Relaxed structures: SnSc2Te4

In a sheet of SnSc2Te4, every Sc atom was replaced by In or Bi. Each began in the structure of SnSc2Te4, and the atoms and the in-plane lattice relaxed within its symmetry.

A sheet of SnIn2Te4, held on the lattice of SnSc2Te4, relaxed in PBE:
7
Lattice="4.257 0 0 -2.1285 3.6866 0 0 0 24.27" pbc="T T F"
Te 0 0 6.665
In 2.128 1.229 8.173
Te 0 2.458 10.223
Sn 0 0 12.135
Te 2.128 1.229 14.047
In 0 2.458 16.097
Te 0 0 17.605
